Relaxed structures: WMo3STe7

In WMo3STe7, one Te atom in 28 (site 7 of 7) was replaced by Cl, Sb or Bi. All runs used one cell of 48 atoms, in which the atoms and the lattice relaxed.

WMo3STe7 (P1), relaxed in r2SCAN+rVV10:
48
Lattice="-1.2413 -6.9869 5.9137 1.2408 -6.986 -5.9127 14.4261 1.7471 -0.0304" pbc="T T T"
Mo 11.775 -5.239 -4.696
Mo 4.552 -5.24 -4.108
Te 2.52 -6.986 -3.602
Te 9.583 -8.733 -3.094
Te 9.583 -5.239 -3.094
S 5.778 -6.986 -2.901
S 5.778 -3.493 -2.901
Te 13.146 -8.733 -2.356
Te 13.146 -5.239 -2.356
Te 13.146 -1.746 -2.356
Mo 11.165 -10.479 -1.748
Mo 11.165 -6.986 -1.748
Mo 11.165 -3.493 -1.748
W 3.983 -10.479 -1.31
W 3.984 -6.986 -1.31
W 3.984 -3.493 -1.31
Te 2.02 -12.226 -0.598
Te 2.02 -8.733 -0.598
Te 2.02 -5.239 -0.599
Te 2.021 -1.746 -0.599
Te 8.976 -10.479 -0.151
Te 8.977 -6.986 -0.152
Te 8.977 -3.493 -0.152
Te 8.977 0 -0.152
Te 5.504 -12.226 0.137
Te 5.504 -8.732 0.137
Te 5.504 -5.239 0.136
Te 5.504 -1.746 0.136
Te 12.514 -10.479 0.6
Te 12.514 -6.986 0.6
Te 12.514 -3.493 0.6
Te 12.514 0 0.599
Mo 10.534 -8.733 1.218
Mo 10.534 -5.24 1.217
Mo 10.534 -1.746 1.217
Mo 3.311 -8.733 1.805
Mo 3.311 -5.24 1.805
Mo 3.311 -1.747 1.804
Te 1.279 -10.48 2.312
Te 1.279 -6.987 2.312
Te 1.279 -3.493 2.311
Te 8.342 -8.733 2.819
Te 8.342 -5.24 2.819
S 4.537 -6.987 3.012
S 4.537 -3.493 3.012
Te 11.905 -5.24 3.557
Mo 9.924 -6.986 4.165
W 2.742 -6.986 4.603

WMo3STe7 (started in P1), relaxed in rVV10 (doubtful: it relaxed to a cell whose proportions differ from the given one's by over 8%):
{"group": "Cm", "cell": {"a": 28.935, "b": 3.549, "c": 6.138, "beta": 102.16}, "sites": [["Mo", "2a", 0.1257, 0.5, 0.2923], ["Mo", "2a", 0.126, 0, 0.7903], ["Mo", "2a", 0.3718, 0, 0.6924], ["S", "2a", 0.32, 0.5, 0.488], ["Te", "2a", 0.0605, 0, 0.3931], ["Te", "2a", 0.061, 0.5, 0.8933], ["Te", "2a", 0.1909, 0.5, 0.0241], ["Te", "2a", 0.1914, 0, 0.5212], ["Te", "2a", 0.3071, 0, 0.9735], ["Te", "2a", 0.4349, 0, 0.1013], ["Te", "2a", 0.4397, 0.5, 0.6097], ["W", "2a", 0.3711, 0.5, 0.2209]]}

Cl substituting for Te (site 7 of 7) in WMo3STe7 (P1), 1 in 28, relaxed in r2SCAN+rVV10:
48
Lattice="-1.2292 -6.9621 5.8904 1.2288 -6.9605 -5.8885 14.3852 1.7404 -0.0088" pbc="T T T"
Mo 11.713 -5.223 -4.562
Mo 4.534 -5.223 -4.084
Te 2.493 -6.96 -3.575
Te 9.428 -5.22 -3.091
Te 9.571 -8.697 -3.033
S 5.775 -6.96 -2.888
S 5.769 -3.48 -2.889
Cl 12.891 -5.22 -2.382
Te 13.112 -8.672 -2.312
Te 13.111 -1.768 -2.31
Mo 11.134 -6.866 -1.777
Mo 11.135 -3.576 -1.773
Mo 11.16 -10.478 -1.714
W 3.97 -10.438 -1.306
W 3.982 -6.96 -1.303
W 3.972 -3.482 -1.305
Te 2.005 -12.18 -0.591
Te 2.008 -8.694 -0.597
Te 2.009 -5.226 -0.598
Te 2.006 -1.742 -0.593
Te 8.963 -10.464 -0.119
Te 8.97 -6.972 -0.144
Te 8.969 -3.472 -0.144
Te 8.96 0.018 -0.12
Te 5.49 -12.182 0.134
Te 5.502 -8.704 0.142
Te 5.504 -5.218 0.14
Te 5.496 -1.739 0.139
Te 12.493 -6.96 0.588
Te 12.495 -3.484 0.59
Te 12.494 -10.469 0.651
Te 12.498 0.024 0.65
Mo 10.519 -8.723 1.243
Mo 10.518 -5.221 1.232
Mo 10.519 -1.721 1.239
Mo 3.307 -8.701 1.799
Mo 3.308 -5.222 1.799
Mo 3.305 -1.736 1.804
Te 1.269 -10.442 2.303
Te 1.27 -6.961 2.298
Te 1.269 -3.481 2.301
Te 8.316 -5.222 2.822
Te 8.342 -8.707 2.859
S 4.538 -6.961 3.002
S 4.538 -3.479 2.999
Te 11.936 -5.222 3.549
Mo 9.93 -6.924 4.179
W 2.739 -6.963 4.583

Cl substituting for Te (site 7 of 7) in WMo3STe7 (P1), 1 in 28, relaxed in rVV10 (doubtful: it relaxed to a cell whose proportions differ from the given one's by over 8%):
48
Lattice="-1.2446 -7.0719 5.9854 1.2494 -7.0709 -5.9832 14.4276 1.7625 -0.0439" pbc="T T T"
Mo 11.755 -5.308 -4.671
Mo 4.565 -5.31 -4.146
Te 2.483 -7.074 -3.637
Te 9.438 -5.306 -3.164
Te 9.575 -8.839 -3.115
S 5.827 -7.072 -2.939
S 5.817 -3.538 -2.942
Cl 12.944 -5.304 -2.451
Te 13.189 -8.81 -2.38
Te 13.186 -1.8 -2.379
Mo 11.2 -10.637 -1.772
Mo 11.17 -6.989 -1.832
Mo 11.17 -3.622 -1.829
W 3.998 -10.605 -1.339
W 4.01 -7.073 -1.335
W 3.998 -3.541 -1.338
Te 2.003 -12.376 -0.604
Te 2.002 -8.835 -0.611
Te 2.001 -5.313 -0.611
Te 1.999 -1.773 -0.605
Te 8.965 -10.63 -0.153
Te 8.97 -7.086 -0.176
Te 8.968 -3.531 -0.176
Te 8.959 0.013 -0.155
Te 5.538 -12.377 0.133
Te 5.55 -8.843 0.14
Te 5.55 -5.303 0.139
Te 5.54 -1.769 0.139
Te 12.555 -10.637 0.632
Te 12.554 -7.072 0.567
Te 12.554 -3.541 0.567
Te 12.554 0.023 0.631
Mo 10.546 -8.862 1.236
Mo 10.544 -5.307 1.221
Mo 10.544 -1.752 1.232
Mo 3.322 -8.842 1.829
Mo 3.321 -5.307 1.829
Mo 3.317 -1.764 1.836
Te 1.246 -10.611 2.334
Te 1.246 -7.075 2.329
Te 1.244 -3.539 2.331
Te 8.31 -5.307 2.842
Te 8.328 -8.847 2.871
S 4.57 -7.074 3.044
S 4.569 -3.536 3.041
Te 11.984 -5.306 3.577
Mo 9.951 -7.046 4.215
W 2.748 -7.076 4.645

Sb substituting for Te (site 7 of 7) in WMo3STe7 (P1), 1 in 28, relaxed in r2SCAN+rVV10:
48
Lattice="-1.2335 -6.99 5.9066 1.2354 -6.9897 -5.9058 14.3718 1.7461 -0.0245" pbc="T T T"
Mo 11.694 -5.242 -4.646
Mo 4.547 -5.243 -4.105
Te 2.507 -6.989 -3.6
Te 9.523 -8.745 -3.085
Te 9.501 -5.245 -3.087
S 5.766 -6.989 -2.9
S 5.766 -3.495 -2.902
Te 13.105 -8.728 -2.342
Sb 13.185 -5.244 -2.325
Te 13.103 -1.761 -2.342
Mo 11.114 -6.978 -1.781
Mo 11.112 -3.511 -1.782
Mo 11.115 -10.481 -1.734
W 3.979 -10.483 -1.309
W 3.974 -6.989 -1.31
W 3.979 -3.495 -1.309
Te 2.016 -12.232 -0.598
Te 2.011 -8.738 -0.599
Te 2.012 -5.241 -0.599
Te 2.015 -1.747 -0.599
Te 8.931 -10.486 -0.137
Te 8.942 -6.991 -0.147
Te 8.941 -3.498 -0.147
Te 8.931 -0.003 -0.137
Te 5.501 -12.231 0.132
Te 5.5 -8.735 0.131
Te 5.501 -5.243 0.132
Te 5.5 -1.747 0.132
Te 12.454 -10.498 0.631
Te 12.461 -6.987 0.576
Te 12.461 -3.501 0.575
Te 12.451 0.01 0.63
Mo 10.485 -8.742 1.237
Mo 10.49 -5.244 1.226
Mo 10.484 -1.748 1.238
Mo 3.314 -8.737 1.8
Mo 3.314 -5.242 1.8
Mo 3.312 -1.746 1.801
Te 1.278 -10.484 2.307
Te 1.277 -6.99 2.306
Te 1.277 -3.495 2.306
Te 8.288 -8.733 2.821
Te 8.303 -5.244 2.828
S 4.532 -6.99 3.004
S 4.531 -3.494 3.005
Te 11.861 -5.244 3.563
Mo 9.881 -6.997 4.171
W 2.744 -6.99 4.597

Sb substituting for Te (site 7 of 7) in WMo3STe7 (P1), 1 in 28, relaxed in rVV10 (doubtful: it relaxed to a cell whose proportions differ from the given one's by over 8%):
48
Lattice="-1.2577 -7.1037 6.0037 1.2514 -7.1033 -6.0046 14.409 1.7829 -0.066" pbc="T T T"
Mo 11.731 -5.32 -4.759
Mo 4.575 -5.327 -4.178
Te 2.495 -7.101 -3.671
Te 9.523 -8.878 -3.166
Te 9.502 -5.321 -3.169
S 5.806 -7.102 -2.961
S 5.809 -3.551 -2.962
Te 13.156 -8.862 -2.414
Sb 13.245 -5.323 -2.396
Te 13.159 -1.783 -2.413
Mo 11.137 -10.646 -1.797
Mo 11.137 -7.08 -1.836
Mo 11.138 -3.564 -1.837
W 3.997 -10.653 -1.347
W 3.994 -7.102 -1.347
W 4.001 -3.551 -1.346
Te 1.999 -12.429 -0.618
Te 1.997 -8.878 -0.619
Te 1.999 -5.325 -0.618
Te 2.004 -1.774 -0.618
Te 8.92 -10.648 -0.174
Te 8.931 -7.096 -0.181
Te 8.932 -3.547 -0.181
Te 8.925 0.006 -0.172
Te 5.536 -12.43 0.124
Te 5.538 -8.877 0.123
Te 5.541 -5.328 0.125
Te 5.542 -1.776 0.126
Te 12.499 -10.661 0.605
Te 12.508 -7.093 0.556
Te 12.509 -3.553 0.556
Te 12.503 0.016 0.606
Mo 10.498 -8.875 1.221
Mo 10.503 -5.322 1.216
Mo 10.501 -1.771 1.222
Mo 3.32 -8.878 1.825
Mo 3.322 -5.326 1.826
Mo 3.322 -1.774 1.826
Te 1.243 -10.652 2.332
Te 1.245 -7.102 2.333
Te 1.246 -3.551 2.332
Te 8.268 -8.869 2.838
Te 8.278 -5.321 2.844
S 4.553 -7.103 3.042
S 4.554 -3.55 3.042
Te 11.899 -5.323 3.591
Mo 9.884 -7.101 4.206
W 2.744 -7.103 4.658

Bi substituting for Te (site 7 of 7) in WMo3STe7 (P1), 1 in 28, spin-polarized, relaxed in r2SCAN+rVV10:
48
Lattice="-1.2356 -6.9921 5.8936 1.2292 -6.9918 -5.8946 14.4677 1.7543 -0.0009" pbc="T T T"
Mo 11.743 -5.239 -4.601
Mo 4.562 -5.239 -4.098
Te 2.53 -6.989 -3.598
Te 9.57 -8.753 -3.061
Te 9.562 -5.239 -3.056
S 5.787 -6.99 -2.895
S 5.79 -3.493 -2.894
Te 13.181 -8.742 -2.315
Bi 13.389 -5.241 -2.26
Te 13.184 -1.738 -2.315
Mo 11.181 -6.999 -1.78
Mo 11.182 -3.481 -1.78
Mo 11.177 -10.476 -1.709
W 3.993 -10.488 -1.307
W 3.992 -6.989 -1.307
W 3.997 -3.493 -1.306
Te 2.027 -12.233 -0.599
Te 2.032 -8.74 -0.597
Te 2.034 -5.238 -0.597
Te 2.032 -1.746 -0.599
Te 8.99 -10.482 -0.112
Te 9.007 -6.989 -0.136
Te 9.008 -3.489 -0.136
Te 8.995 0.005 -0.11
Te 5.518 -12.235 0.133
Te 5.518 -8.738 0.132
Te 5.521 -5.243 0.135
Te 5.523 -1.747 0.134
Te 12.527 -6.987 0.59
Te 12.528 -3.494 0.589
Te 12.51 -10.491 0.661
Te 12.514 0.01 0.662
Mo 10.56 -5.24 1.232
Mo 10.545 -8.733 1.27
Mo 10.548 -1.747 1.271
Mo 3.326 -8.737 1.799
Mo 3.328 -5.242 1.799
Mo 3.331 -1.748 1.797
Te 1.291 -10.484 2.3
Te 1.291 -6.989 2.301
Te 1.294 -3.494 2.3
Te 8.338 -8.717 2.833
Te 8.374 -5.239 2.838
S 4.554 -6.99 3.001
S 4.557 -3.496 3
Te 11.925 -5.241 3.575
Mo 9.947 -6.996 4.185
W 2.76 -6.99 4.589

Bi substituting for Te (site 7 of 7) in WMo3STe7 (P1), 1 in 28, spin-polarized, relaxed in rVV10 (doubtful: it relaxed to a cell whose proportions differ from the given one's by over 8%):
48
Lattice="-1.2572 -7.1078 5.9964 1.2568 -7.1077 -5.9963 14.4693 1.7772 -0.0609" pbc="T T T"
Mo 11.762 -5.33 -4.742
Mo 4.596 -5.328 -4.174
Te 2.527 -7.107 -3.673
Te 9.548 -8.899 -3.162
Te 9.551 -5.331 -3.154
S 5.831 -7.107 -2.958
S 5.833 -3.553 -2.957
Te 13.213 -8.888 -2.404
Bi 13.415 -5.331 -2.351
Te 13.213 -1.773 -2.404
Mo 11.179 -10.655 -1.794
Mo 11.179 -7.121 -1.845
Mo 11.179 -3.541 -1.846
W 4.02 -10.664 -1.345
W 4.018 -7.107 -1.345
W 4.021 -3.553 -1.345
Te 2.021 -12.439 -0.619
Te 2.026 -8.887 -0.617
Te 2.026 -5.327 -0.616
Te 2.022 -1.777 -0.619
Te 8.962 -10.661 -0.166
Te 8.973 -7.109 -0.183
Te 8.973 -3.552 -0.183
Te 8.962 0 -0.166
Te 5.562 -12.439 0.127
Te 5.56 -8.884 0.125
Te 5.563 -5.331 0.127
Te 5.563 -1.777 0.126
Te 12.532 -10.668 0.616
Te 12.545 -7.105 0.557
Te 12.545 -3.556 0.557
Te 12.532 0.006 0.616
Mo 10.534 -8.882 1.241
Mo 10.544 -5.331 1.213
Mo 10.534 -1.779 1.241
Mo 3.338 -8.884 1.826
Mo 3.339 -5.331 1.826
Mo 3.34 -1.779 1.823
Te 1.264 -10.66 2.328
Te 1.264 -7.107 2.329
Te 1.265 -3.555 2.328
Te 8.291 -8.87 2.834
Te 8.319 -5.331 2.84
S 4.574 -7.108 3.041
S 4.576 -3.555 3.04
Te 11.934 -5.331 3.59
Mo 9.922 -7.114 4.203
W 2.761 -7.108 4.654
